Relaxed structures: Mg2Sn

Films of Mg2Sn with (111) faces were cut to different thicknesses. Each has the bulk's composition, and bare surfaces. The in-plane lattice was held at the bulk's, and all atoms relaxed.

Mg2Sn (Fm-3m), relaxed in r2SCAN (VASP):
{"group": "Fm-3m", "cell": {"a": 6.768}, "sites": [["Mg", "8c", 0.25, 0.25, 0.25], ["Sn", "4a", 0, 0, 0]]}

The (111) surface of Mg2Sn (Fm-3m), 3.9 Å film, relaxed in PBEsol (VASP):
3
Lattice="4.767 0 0 -2.3835 4.1284 0 0 0 14.9458" pbc="T T F"
Mg 0 0 6.696
Sn 0 2.752 7.473
Mg 2.384 1.376 8.25

The (111) surface of Mg2Sn (Fm-3m), 3.9 Å film, relaxed in r2SCAN (VASP):
3
Lattice="4.7856 0 0 -2.3928 4.1444 0 0 0 14.9458" pbc="T T F"
Mg 0 0 6.713
Sn 0 2.763 7.473
Mg 2.393 1.381 8.233

The (111) surface of Mg2Sn (Fm-3m), 3.9 Å film, relaxed in PBE+D3(BJ) (CP2K):
3
Lattice="4.7621 0 0 -2.3811 4.1241 0 0 0 14.9458" pbc="T T F"
Mg 0 0 6.685
Sn 0 2.749 7.473
Mg 2.381 1.375 8.261

The (111) surface of Mg2Sn (Fm-3m), 7.8 Å film, relaxed in PBEsol (VASP):
6
Lattice="4.767 0 0 -2.3835 4.1284 0 0 0 18.8375" pbc="T T F"
Mg 0 0 6.782
Sn 0 2.752 7.363
Mg 2.384 1.376 8.521
Mg 0 2.752 10.317
Sn 2.384 1.376 11.474
Mg 0 0 12.055

The (111) surface of Mg2Sn (Fm-3m), 7.8 Å film, relaxed in r2SCAN (VASP):
6
Lattice="4.7856 0 0 -2.3928 4.1444 0 0 0 18.8375" pbc="T T F"
Mg 0 0 6.772
Sn 0 2.763 7.361
Mg 2.393 1.381 8.506
Mg 0 2.763 10.331
Sn 2.393 1.381 11.476
Mg 0 0 12.065

The (111) surface of Mg2Sn (Fm-3m), 11.7 Å film, relaxed in PBEsol (VASP):
9
Lattice="4.767 0 0 -2.3835 4.1284 0 0 0 22.7291" pbc="T T F"
Mg 0 0 6.77
Sn 0 2.752 7.375
Mg 2.384 1.376 8.479
Mg 0 2.752 10.359
Sn 2.384 1.376 11.365
Mg 0 0 12.37
Mg 2.384 1.376 14.251
Sn 0 0 15.354
Mg 0 2.752 15.959

The (111) surface of Mg2Sn (Fm-3m), 11.7 Å film, relaxed in r2SCAN (VASP):
9
Lattice="4.7856 0 0 -2.3928 4.1444 0 0 0 22.7291" pbc="T T F"
Mg 0 0 6.755
Sn 0 2.763 7.363
Mg 2.393 1.381 8.462
Mg 0 2.763 10.359
Sn 2.393 1.381 11.365
Mg 0 0 12.37
Mg 2.393 1.381 14.267
Sn 0 0 15.366
Mg 0 2.763 15.974

The (111) surface of Mg2Sn (Fm-3m), 15.6 Å film, relaxed in PBEsol (VASP):
12
Lattice="4.767 0 0 -2.3835 4.1284 0 0 0 26.6208" pbc="T T F"
Mg 0 0 6.77
Sn 0 2.752 7.377
Mg 2.384 1.376 8.482
Mg 0 2.752 10.358
Sn 2.384 1.376 11.373
Mg 0 0 12.332
Mg 2.384 1.376 14.289
Sn 0 0 15.248
Mg 0 2.752 16.263
Mg 0 0 18.139
Sn 0 2.752 19.243
Mg 2.384 1.376 19.851

The (111) surface of Mg2Sn (Fm-3m), 15.6 Å film, relaxed in r2SCAN (VASP):
12
Lattice="4.7856 0 0 -2.3928 4.1444 0 0 0 26.6208" pbc="T T F"
Mg 0 0 6.747
Sn 0 2.763 7.356
Mg 2.393 1.381 8.457
Mg 0 2.763 10.35
Sn 2.393 1.381 11.363
Mg 0 0 12.33
Mg 2.393 1.381 14.291
Sn 0 0 15.258
Mg 0 2.763 16.271
Mg 0 0 18.164
Sn 0 2.763 19.265
Mg 2.393 1.381 19.873
